Relaxed structures: MoN

Films of MoN with (11-20) faces were cut to different thicknesses. Each has the bulk's composition, and bare surfaces. The in-plane lattice was held at the bulk's, and all atoms relaxed.

The (11-20) surface of MoN (P-6m2), 4.3 Å film, relaxed in r2SCAN:
6
Lattice="4.9567 0 0 0 2.8407 0 0 0 15.8444" pbc="T T F"
N 0.873 1.42 6.569
Mo 2.364 0 6.656
Mo 0.052 0 7.922
N 3.389 1.42 7.922
Mo 2.364 0 9.189
N 0.873 1.42 9.276

The (11-20) surface of MoN (P-6m2), 7.1 Å film, relaxed in r2SCAN:
10
Lattice="4.9567 0 0 0 2.8407 0 0 0 18.6889" pbc="T T F"
N 0.853 1.42 6.55
Mo 2.355 0 6.642
Mo 0.028 0 7.87
N 3.344 1.42 7.9
Mo 2.522 0 9.344
N 0.841 1.42 9.344
Mo 0.028 0 10.819
N 3.344 1.42 10.788
Mo 2.355 0 12.047
N 0.853 1.42 12.139

The (11-20) surface of MoN (P-6m2), 10.0 Å film, relaxed in r2SCAN:
14
Lattice="4.9567 0 0 0 2.8407 0 0 0 21.5333" pbc="T T F"
N 0.841 1.42 6.541
Mo 2.354 0 6.65
Mo 0.039 0 7.863
N 3.357 1.42 7.878
Mo 2.481 0 9.307
N 0.83 1.42 9.345
Mo 0.016 0 10.767
N 3.312 1.42 10.767
Mo 2.481 0 12.226
N 0.83 1.42 12.189
Mo 0.039 0 13.67
N 3.357 1.42 13.655
Mo 2.354 0 14.883
N 0.841 1.42 14.992

The (11-20) surface of MoN (P-6m2), 12.8 Å film, relaxed in r2SCAN:
18
Lattice="4.9567 0 0 0 2.8407 0 0 0 24.3777" pbc="T T F"
N 0.838 1.42 6.53
Mo 2.354 0 6.639
Mo 0.036 0 7.841
N 3.35 1.42 7.865
Mo 2.5 0 9.314
N 0.835 1.42 9.335
Mo 0.006 0 10.753
N 3.304 1.42 10.753
Mo 2.475 0 12.189
N 0.819 1.42 12.189
Mo 0.006 0 13.624
N 3.304 1.42 13.625
N 0.835 1.42 15.043
Mo 2.5 0 15.063
Mo 0.036 0 16.537
N 3.35 1.42 16.513
Mo 2.354 0 17.739
N 0.838 1.42 17.848

The (11-20) surface of MoN (P-6m2), 12.8 Å film, relaxed in PBEsol:
18
Lattice="4.9267 0 0 0 2.825 0 0 0 24.3777" pbc="T T F"
N 0.849 1.413 6.563
Mo 2.346 0 6.671
Mo 0.037 0 7.869
N 3.33 1.413 7.893
Mo 2.48 0 9.334
N 0.825 1.413 9.349
Mo 0.002 0 10.761
N 3.279 1.413 10.762
Mo 2.456 0 12.189
N 0.808 1.413 12.189
Mo 0.002 0 13.616
N 3.279 1.413 13.616
Mo 2.48 0 15.044
N 0.825 1.413 15.029
Mo 0.037 0 16.509
N 3.33 1.413 16.485
Mo 2.346 0 17.706
N 0.849 1.413 17.814
